Relaxed structures: CoAl3

A uniaxial stress strained CoAl3 along [0001]. Positive strain is tensile. The atoms and the rest of the lattice relaxed, so that the only stress is the imposed one.

CoAl3 (P63/mmc), relaxed in PBEsol (our DFT code):
{"group": "P6_3/mmc", "cell": {"a": 4.118, "c": 7.489}, "sites": [["Al", "2b", 0, 0, 0.25], ["Al", "4f", "1/3", "2/3", 0.5768], ["Co", "2c", "1/3", "2/3", 0.25]]}

CoAl3 (P63/mmc), relaxed in LDA (GPAW):
{"group": "P6_3/mmc", "cell": {"a": 4.085, "c": 7.429}, "sites": [["Al", "2b", 0, 0, 0.25], ["Al", "4f", "1/3", "2/3", 0.5767], ["Co", "2c", "1/3", "2/3", 0.25]]}

CoAl3 (P63/mmc), relaxed in rMS-RPBEl (VASP):
{"group": "P6_3/mmc", "cell": {"a": 4.147, "c": 7.54}, "sites": [["Al", "2b", 0, 0, 0.25], ["Al", "4f", "1/3", "2/3", 0.5763], ["Co", "2c", "1/3", "2/3", 0.25]]}

CoAl3 (P63/mmc), relaxed in HSE12s (our DFT code):
{"group": "P6_3/mmc", "cell": {"a": 4.089, "c": 7.45}, "sites": [["Al", "2b", 0, 0, 0.25], ["Al", "4f", "1/3", "2/3", 0.5761], ["Co", "2c", "1/3", "2/3", 0.25]]}

CoAl3 (P63/mmc), relaxed in HSE06 (our DFT code):
{"group": "P6_3/mmc", "cell": {"a": 4.104, "c": 7.474}, "sites": [["Al", "2b", 0, 0, 0.25], ["Al", "4f", "1/3", "2/3", 0.5764], ["Co", "2c", "1/3", "2/3", 0.25]]}

CoAl3 (P63/mmc), +0.75% uniaxial strain along [0001], relaxed in r2SCAN (our DFT code):
{"group": "P6_3/mmc", "cell": {"a": 4.112, "c": 7.557}, "sites": [["Al", "2b", 0, 0, 0.25], ["Al", "4f", "1/3", "2/3", 0.5776], ["Co", "2c", "1/3", "2/3", 0.25]]}

CoAl3 (P63/mmc), +0.75% uniaxial strain along [0001], relaxed in PBEsol (our DFT code):
{"group": "P6_3/mmc", "cell": {"a": 4.115, "c": 7.545}, "sites": [["Al", "2b", 0, 0, 0.25], ["Al", "4f", "1/3", "2/3", 0.5771], ["Co", "2c", "1/3", "2/3", 0.25]]}

CoAl3 (P63/mmc), +0.75% uniaxial strain along [0001], relaxed in LDA (GPAW):
{"group": "P6_3/mmc", "cell": {"a": 4.081, "c": 7.485}, "sites": [["Al", "2b", 0, 0, 0.25], ["Al", "4f", "1/3", "2/3", 0.577], ["Co", "2c", "1/3", "2/3", 0.25]]}

CoAl3 (P63/mmc), +0.75% uniaxial strain along [0001], relaxed in rMS-RPBEl (VASP):
{"group": "P6_3/mmc", "cell": {"a": 4.144, "c": 7.597}, "sites": [["Al", "2b", 0, 0, 0.25], ["Al", "4f", "1/3", "2/3", 0.5766], ["Co", "2c", "1/3", "2/3", 0.25]]}

CoAl3 (P63/mmc), +0.75% uniaxial strain along [0001], relaxed in HSE12s (our DFT code):
{"group": "P6_3/mmc", "cell": {"a": 4.086, "c": 7.506}, "sites": [["Al", "2b", 0, 0, 0.25], ["Al", "4f", "1/3", "2/3", 0.5764], ["Co", "2c", "1/3", "2/3", 0.25]]}

CoAl3 (P63/mmc), +0.75% uniaxial strain along [0001], relaxed in HSE06 (our DFT code):
{"group": "P6_3/mmc", "cell": {"a": 4.101, "c": 7.53}, "sites": [["Al", "2b", 0, 0, 0.25], ["Al", "4f", "1/3", "2/3", 0.5767], ["Co", "2c", "1/3", "2/3", 0.25]]}

CoAl3 (P63/mmc), +1.5% uniaxial strain along [0001], relaxed in r2SCAN (our DFT code):
{"group": "P6_3/mmc", "cell": {"a": 4.109, "c": 7.613}, "sites": [["Al", "2b", 0, 0, 0.25], ["Al", "4f", "1/3", "2/3", 0.5779], ["Co", "2c", "1/3", "2/3", 0.25]]}

CoAl3 (P63/mmc), +1.5% uniaxial strain along [0001], relaxed in PBEsol (our DFT code):
{"group": "P6_3/mmc", "cell": {"a": 4.112, "c": 7.602}, "sites": [["Al", "2b", 0, 0, 0.25], ["Al", "4f", "1/3", "2/3", 0.5774], ["Co", "2c", "1/3", "2/3", 0.25]]}

CoAl3 (P63/mmc), +1.5% uniaxial strain along [0001], relaxed in LDA (GPAW):
{"group": "P6_3/mmc", "cell": {"a": 4.078, "c": 7.541}, "sites": [["Al", "2b", 0, 0, 0.25], ["Al", "4f", "1/3", "2/3", 0.5773], ["Co", "2c", "1/3", "2/3", 0.25]]}

CoAl3 (P63/mmc), +1.5% uniaxial strain along [0001], relaxed in rMS-RPBEl (VASP):
{"group": "P6_3/mmc", "cell": {"a": 4.141, "c": 7.653}, "sites": [["Al", "2b", 0, 0, 0.25], ["Al", "4f", "1/3", "2/3", 0.577], ["Co", "2c", "1/3", "2/3", 0.25]]}

CoAl3 (P63/mmc), +1.5% uniaxial strain along [0001], relaxed in HSE12s (our DFT code):
{"group": "P6_3/mmc", "cell": {"a": 4.082, "c": 7.561}, "sites": [["Al", "2b", 0, 0, 0.25], ["Al", "4f", "1/3", "2/3", 0.5767], ["Co", "2c", "1/3", "2/3", 0.25]]}

CoAl3 (P63/mmc), +1.5% uniaxial strain along [0001], relaxed in HSE06 (our DFT code):
{"group": "P6_3/mmc", "cell": {"a": 4.098, "c": 7.586}, "sites": [["Al", "2b", 0, 0, 0.25], ["Al", "4f", "1/3", "2/3", 0.5771], ["Co", "2c", "1/3", "2/3", 0.25]]}

CoAl3 (P63/mmc), +2.25% uniaxial strain along [0001], relaxed in r2SCAN (our DFT code):
{"group": "P6_3/mmc", "cell": {"a": 4.106, "c": 7.67}, "sites": [["Al", "2b", 0, 0, 0.25], ["Al", "4f", "1/3", "2/3", 0.5783], ["Co", "2c", "1/3", "2/3", 0.25]]}

CoAl3 (P63/mmc), +2.25% uniaxial strain along [0001], relaxed in PBEsol (our DFT code):
{"group": "P6_3/mmc", "cell": {"a": 4.108, "c": 7.658}, "sites": [["Al", "2b", 0, 0, 0.25], ["Al", "4f", "1/3", "2/3", 0.5777], ["Co", "2c", "1/3", "2/3", 0.25]]}

CoAl3 (P63/mmc), +2.25% uniaxial strain along [0001], relaxed in LDA (GPAW):
{"group": "P6_3/mmc", "cell": {"a": 4.074, "c": 7.596}, "sites": [["Al", "2b", 0, 0, 0.25], ["Al", "4f", "1/3", "2/3", 0.5777], ["Co", "2c", "1/3", "2/3", 0.25]]}

CoAl3 (P63/mmc), +2.25% uniaxial strain along [0001], relaxed in rMS-RPBEl (VASP):
{"group": "P6_3/mmc", "cell": {"a": 4.137, "c": 7.71}, "sites": [["Al", "2b", 0, 0, 0.25], ["Al", "4f", "1/3", "2/3", 0.5773], ["Co", "2c", "1/3", "2/3", 0.25]]}

CoAl3 (P63/mmc), +2.25% uniaxial strain along [0001], relaxed in HSE12s (our DFT code):
{"group": "P6_3/mmc", "cell": {"a": 4.079, "c": 7.617}, "sites": [["Al", "2b", 0, 0, 0.25], ["Al", "4f", "1/3", "2/3", 0.577], ["Co", "2c", "1/3", "2/3", 0.25]]}

CoAl3 (P63/mmc), +2.25% uniaxial strain along [0001], relaxed in HSE06 (our DFT code):
{"group": "P6_3/mmc", "cell": {"a": 4.095, "c": 7.642}, "sites": [["Al", "2b", 0, 0, 0.25], ["Al", "4f", "1/3", "2/3", 0.5774], ["Co", "2c", "1/3", "2/3", 0.25]]}

CoAl3 (P63/mmc), +2.25% uniaxial strain along [0001], other dimensions held, relaxed in r2SCAN (our DFT code):
{"group": "P6_3/mmc", "cell": {"a": 4.115, "c": 7.67}, "sites": [["Al", "2b", 0, 0, 0.25], ["Al", "4f", "1/3", "2/3", 0.5782], ["Co", "2c", "1/3", "2/3", 0.25]]}

CoAl3 (P63/mmc), +2.25% uniaxial strain along [0001], other dimensions held, relaxed in PBEsol (our DFT code):
{"group": "P6_3/mmc", "cell": {"a": 4.118, "c": 7.658}, "sites": [["Al", "2b", 0, 0, 0.25], ["Al", "4f", "1/3", "2/3", 0.5776], ["Co", "2c", "1/3", "2/3", 0.25]]}

CoAl3 (P63/mmc), +2.25% uniaxial strain along [0001], other dimensions held, relaxed in LDA (GPAW):
{"group": "P6_3/mmc", "cell": {"a": 4.085, "c": 7.596}, "sites": [["Al", "2b", 0, 0, 0.25], ["Al", "4f", "1/3", "2/3", 0.5776], ["Co", "2c", "1/3", "2/3", 0.25]]}

CoAl3 (P63/mmc), +2.25% uniaxial strain along [0001], other dimensions held, relaxed in rMS-RPBEl (VASP):
{"group": "P6_3/mmc", "cell": {"a": 4.147, "c": 7.71}, "sites": [["Al", "2b", 0, 0, 0.25], ["Al", "4f", "1/3", "2/3", 0.5772], ["Co", "2c", "1/3", "2/3", 0.25]]}

CoAl3 (P63/mmc), +2.25% uniaxial strain along [0001], other dimensions held, relaxed in HSE12s (our DFT code):
{"group": "P6_3/mmc", "cell": {"a": 4.089, "c": 7.617}, "sites": [["Al", "2b", 0, 0, 0.25], ["Al", "4f", "1/3", "2/3", 0.5769], ["Co", "2c", "1/3", "2/3", 0.25]]}

CoAl3 (P63/mmc), +2.25% uniaxial strain along [0001], other dimensions held, relaxed in HSE06 (our DFT code):
{"group": "P6_3/mmc", "cell": {"a": 4.104, "c": 7.642}, "sites": [["Al", "2b", 0, 0, 0.25], ["Al", "4f", "1/3", "2/3", 0.5773], ["Co", "2c", "1/3", "2/3", 0.25]]}
